MoGeO2 (R-3m)

The starting structure is a calculated one from the Alexandria database (agm002777562).

How was it computed?
We optimised the atoms and lattice with plane-wave r2SCAN in our DFT code, keeping the symmetry. We then ran the hybrid HSE06 (our DFT code) on the result. For comparison we relaxed it with PBEsol (our DFT code) and the machine-learned potential PET-MAD-S 1.6.

Computing times, on virtual CPUs of a shared AMD EPYC server
Method | k-points | One run
r2SCAN (our DFT code) | 14×14×14 | 49 s on 1 CPU
r2SCAN (VASP) | 14×14×14 | not given
PBEsol (our DFT code) | 14×14×14 | 36 s on 1 CPU
r2SCAN+rVV10 (our DFT code) | 14×14×14 | 24 s on 1 CPU
HSE06 (our DFT code) | 13×13×13 | 82 s on 8 CPUs
PET-MAD-S 1.6 | n/a | under 1 s on 1 CPU
PBEsol+DMFT (w2dynamics) | 14×14×14 | not given
One run is the wall time to compute the 4-atom cell from scratch, at fixed geometry with those k-points, plus any analysis of its bands, orbitals and charges, which differs between methods. DMFT's k-points and times are for primitive cells, which can have fewer atoms, and one run covers its bands and all the iterations of its loop.

The Fermi velocity is from interpolated bands, which at times puts it 10 to 20% too low. HSE06 tends to make a metal's bands too wide and its moments too large, so a GGA is often nearer to measurement. The density of states is a broadened average over interpolated bands, and can be 20% or more from the value at the Fermi level itself.

Where are the atoms?
The crystal is trigonal (R-3m). Its primitive cell in extended XYZ format, in Å:
4
Lattice="1.4009 2.4264 0 -1.4009 2.4264 0 0 -1.6176 6.9223" pbc="T T T"
O 0 0 2.117
O 0 3.235 4.805
Ge 0 0 0
Mo 0 1.618 3.461

What does the calculation predict?
Property | Method and value
Formation energy (eV/atom) | r2SCAN gives −1.279, PBEsol gives −1.323
Volume per atom (Å³) | r2SCAN gives 11.76, PBEsol gives 11.68, PET-MAD-S 1.6 gives 11.71
Bulk modulus (GPa) | PBEsol gives 160, PET-MAD-S 1.6 gives 129
Density of states at E_F (states/eV per atom) | r2SCAN gives 0.33, HSE06 gives 0.26, PBEsol gives 0.33
Shear modulus (GPa) | PBEsol gives 83, PET-MAD-S 1.6 gives 61
Debye temperature from elasticity (K) | PBEsol gives 499, PET-MAD-S 1.6 gives 428
Highest phonon at Γ (cm⁻¹) | PBEsol gives 599, PET-MAD-S 1.6 gives 549
Mean Fermi velocity (10⁵ m/s) | r2SCAN gives 6.5, HSE06 gives 6.8, PBEsol gives 6.2

It has no band gap in r2SCAN. It has none in HSE06 either. Dynamical mean-field theory (PBEsol+DMFT in w2dynamics; U = 3.7 eV and J = 0.53 eV on Mo d; a static U of 8 eV on O p) describes the paramagnet at 600 K. Such results depend on U and J, and some true Mott insulators stay metals. The paramagnet is a Fermi liquid. It has a mass enhancement of 1.1 and no large unscreened d moment.

What is known of its stability?
At 0 K, PBEsol finds no imaginary vibration at the zone centre, though PET-MAD-S 1.6 finds it unstable, with imaginary vibration in a supercell of 64 atoms (down to 437i cm⁻¹).